Computed properties of Mn3Cd3O8 (C2/m)

The starting structure is that of Mn3O4 (I4_1/amd), with half of the Mn replaced by Cd in one ordered arrangement.

We optimised the atoms and lattice with plane-wave PBEsol in VASP, keeping the symmetry. For comparison we relaxed it with the machine-learned potential MACE-MPA-0.

Computing times, on virtual CPUs of a shared server
Method | k-points | One run
PBEsol (VASP) | 6×6×6 | 3.7 min on 12 CPUs
MACE-MPA-0 | n/a | under 1 s on 1 CPU
One run is the wall time to compute the 14-atom cell from scratch, at fixed geometry with those k-points, plus any analysis of its bands, orbitals and charges, which differs between methods.

A machine-learned potential finds that this structure, once disturbed, distorts and gains at least 13 meV per atom. The density of states is a broadened average over interpolated bands, and can be 20% or more from the value at the Fermi level itself. The orbitals' densities at the program's own Fermi level add up to more than the PBEsol density of states. Two such values in three are over 10% too low, and some by half. PBEsol often misses the gap of magnetic compounds like this one. The formation energy's elemental references include antiferromagnetic fcc Mn. Bulk Mn3Cd3O8 was computed with parallel spins. At its relaxed geometry under PBEsol, one antiparallel start ends about 25 meV per magnetic atom higher, and no other order was tried. The k-mesh alone can make changes of about 3% in the density of states, so its trend here is hardly resolved.

The crystal is monoclinic (C2/m). Its primitive cell in extended XYZ format, in Å:
14
Lattice="-2.9241 -2.9333 4.5498 2.9241 -2.9333 4.5498 0 6.2918 -0.0004" pbc="T T T"
O 0 2.987 2.345
O -1.599 1.539 4.188
O 0 0.408 2.234
O 1.599 1.539 4.188
O 0 -2.561 6.754
O -1.599 -1.113 4.911
O 0 0.017 6.865
O 1.599 -1.113 4.911
Mn 0 3.146 0
Mn -1.462 1.679 2.275
Mn 1.462 1.679 2.275
Cd 0 1.825 5.649
Cd 0 -1.4 3.45
Cd 0 0 0

Formation energy (eV/atom): PBEsol gives −1.446
Spin moment per atom (μB): PBEsol gives 0.72
Volume per atom (Å³): PBEsol gives 11.96, MACE-MPA-0 gives 12.83
Density of states within 0.4 eV of E_F (states/eV per atom): PBEsol gives 0.27

It has no band gap in PBEsol, and the states at the Fermi level are mainly Mn d.

At 0 K, MACE-MPA-0 finds it unstable, with imaginary vibration at the zone centre (down to 247i cm⁻¹).